V2CoAl (Immm)

This crystal was built from V2CoGa (Immm) by replacing Ga by Al.

VASP relaxed the cell in r2SCAN, with PBE PAW potentials (Al, V_sv, Co), a 500 eV cutoff, Gaussian smearing of 0.1 eV. That geometry also served for RPA@r2SCAN (VASP). A copy was also relaxed with the machine-learned potential PET-OMat-S.

Computing times, on virtual CPUs of a shared Intel Xeon server
Method | k-points | One run
r2SCAN (VASP) | 14×14×14 | not given
r2SCAN (GPAW) | 14×14×14 | 6.7 min on 6 CPUs
MS-PBEl (VASP) | 14×14×14 | not given
RPA@r2SCAN (VASP) | n/a | not given
PET-OMat-S | n/a | under 1 s on 1 CPU
One run is the wall time to compute the 4-atom cell from scratch, at fixed geometry with those k-points, plus any analysis of its bands, orbitals and charges, which differs between methods. The RPA's time for a cell covers about twenty starts of its program, on the primitive cell and several k-meshes, which count as one run.

The properties listed below are for a state with no moment on Co. The RPA's numerical error is about 5 meV per atom in a crystal with a clear gap and 15 in one without, or at times three times that, so it doesn't resolve smaller differences. Its formation energies count from magnetic elements whose own energies can be 0.1 to 0.2 eV per atom off. The Fermi velocity is from interpolated bands, which at times puts it 10 to 20% too low. The density of states is a broadened average over interpolated bands, and can be 20% or more from the value at the Fermi level itself.

Orthorhombic, Immm (No. 71), with a = 2.898 Å, b = 3.977 Å, c = 8.558 Å
V 4i (0, 0, 0.240)
Co 2b (1/2, 0, 0)
Al 2d (0, 1/2, 0)

Property | Method and value
Formation energy (eV/atom) | r2SCAN gives −0.295, RPA@r2SCAN gives −0.261, PET-OMat-S gives −0.304
Volume per atom (Å³) | r2SCAN gives 12.33, PET-OMat-S gives 12.59
Bulk modulus (GPa) | PET-OMat-S gives 178
Density of states at E_F (states/eV per atom) | r2SCAN gives 0.58
Mean Fermi velocity (10⁵ m/s) | r2SCAN gives 3.0

It has no band gap in r2SCAN, and the states at the Fermi level are mainly V d and Co d.

At 0 K, PET-OMat-S finds no imaginary vibration in a supercell of 64 atoms.